Sn2Si5C2Ge5 (R3m)

The starting structure is that of SiGe (F-43m), with 2/7 of the Si replaced by Sn and 2/7 of the Ge replaced by C in one ordered arrangement.

Structure relaxed by PBE in the program Quantum ESPRESSO. Relaxed separately: the machine-learned potential PET-MAD-S 1.6.

Computing times, on virtual CPUs of a shared server
Method | k-points | One run
PBE (Quantum ESPRESSO) | 9×9×9 | 6.9 min on 16 CPUs
r2SCAN (VASP) | 9×9×9 | not given
PET-MAD-S 1.6 | n/a | under 1 s on 1 CPU
One run is the wall time to compute the 14-atom cell from scratch, at fixed geometry with those k-points, plus any analysis of its bands, orbitals and charges, which differs between methods.

A machine-learned potential finds that this structure, once disturbed, distorts and gains at least 9 meV per atom. The density of states is a broadened average over interpolated bands, and can be 20% or more from the value at the Fermi level itself. The formation energy's elemental references include diamond-cubic C.

Property | PBE | PET-MAD-S 1.6
Formation energy (eV/atom) | 0.363 | 0.345
Volume per atom (Å³) | 20.41 | 19.82
Bulk modulus (GPa) | n/a | 84
Density of states within 0.4 eV of E_F (states/eV per atom) | 0.12 | n/a

It has no band gap in PBE.

At 0 K, PET-MAD-S 1.6 finds no imaginary vibration in a supercell of 56 atoms. In PBE it is unstable against its elements.

data_Sn2Si5C2Ge5
_symmetry_space_group_name_H-M 'R3m'
_symmetry_Int_Tables_number 160
_cell_length_a 3.847
_cell_length_b 3.847
_cell_length_c 66.871
_cell_angle_alpha 90
_cell_angle_beta 90
_cell_angle_gamma 120
loop_
_atom_site_label
_atom_site_fract_x
_atom_site_fract_y
_atom_site_fract_z
C1 0 0 0.4623
C2 0 0 0.8905
Si1 0 0 0.0024
Si2 0 0 0.7179
Si3 0 0 0.4337
Si4 0 0 0.1363
Si5 0 0 0.2868
Ge1 0 0 0.0385
Ge2 0 0 0.7539
Ge3 0 0 0.1722
Ge4 0 0 0.6075
Ge5 0 0 0.323
Sn1 0 0 0.8575
Sn2 0 0 0.5673